Computed properties of TiNiAs (P63/mmc)

TiNiAs was modelled from HfNiAs (P63/mmc) by replacing Hf by Ti.

Structure relaxed by PBEsol in our DFT code. Relaxed separately: the hybrid HSE06 (our DFT code), the machine-learned potential PET-OMat-S and r2SCAN (our DFT code).

Computing times, on virtual CPUs of a shared AMD EPYC server
Method | k-points | One run
PBEsol (our DFT code) | 11×11×5 | 24 s on 1 CPU
r2SCAN (our DFT code) | 11×11×5 | 17 s on 1 CPU
MS-PBEl (VASP) | 11×11×5 | not given
HSE06 (our DFT code) | 9×9×4 | 39 s on 4 CPUs
HSE12s (our DFT code) | 9×9×4 | 36 s on 4 CPUs
PET-OMat-S | n/a | under 1 s on 1 CPU
PBEsol+DMFT (w2dynamics) | 16×16×8 | not given
One run is the wall time to compute the 6-atom cell from scratch, at fixed geometry with those k-points, plus any analysis of its bands, orbitals and charges, which differs between methods. DMFT's k-points and times are for primitive cells, which can have fewer atoms, and one run covers its bands and all the iterations of its loop.

A machine-learned potential finds that this structure, once disturbed, distorts and gains at least 145 meV per atom. PBEsol: This metal's shear constants change too much with the k-mesh or smearing to give. The properties listed below are for a state with no moment on Ni. HSE06 tends to make a metal's bands too wide and its moments too large, so a GGA is often nearer to measurement. The density of states is a broadened average over interpolated bands, and can be 20% or more from the value at the Fermi level itself.

The crystal is hexagonal (P63/mmc). Its primitive cell in extended XYZ format, in Å:
6
Lattice="3.9332 0 0 -1.9666 3.4062 0 0 0 6.0969" pbc="T T T"
Ni 0 2.271 1.524
Ni 1.967 1.135 4.573
As 0 2.271 4.573
As 1.967 1.135 1.524
Ti 0 0 0
Ti 0 0 3.048

Formation energy (eV/atom): PBEsol gives −0.687, HSE06 gives −0.745, PET-OMat-S gives −0.625, r2SCAN gives −0.682
Volume per atom (Å³): PBEsol gives 13.61, HSE06 gives 13.53, PET-OMat-S gives 13.92, r2SCAN gives 14.32
Bulk modulus (GPa): PBEsol gives 118, HSE06 gives 162, PET-OMat-S gives 148, r2SCAN gives 151
Density of states at E_F (states/eV per atom): PBEsol gives 0.78, HSE06 gives 0.30, r2SCAN gives 0.79
Highest phonon at Γ (cm⁻¹): PBEsol gives 318, HSE06 gives 298, PET-OMat-S gives 274, r2SCAN gives 349

It has no band gap in PBEsol, and the states at the Fermi level are mainly Ti d and Ni d. It has none in HSE06 or HSE12s either. Dynamical mean-field theory (PBEsol+DMFT in w2dynamics; U = 8.5 eV and J = 0.93 eV on Ni d; U = 3.7 eV and J = 0.57 eV on Ti d; a static U of 2 eV on As p) describes the paramagnet at 600 K. Such results depend on U and J, and some true Mott insulators stay metals. The paramagnet is a Fermi liquid. It has a mass enhancement of 1.3 and no large unscreened d moment.

At 0 K, PBEsol finds it unstable, with imaginary vibration at the zone centre (down to 117i cm⁻¹).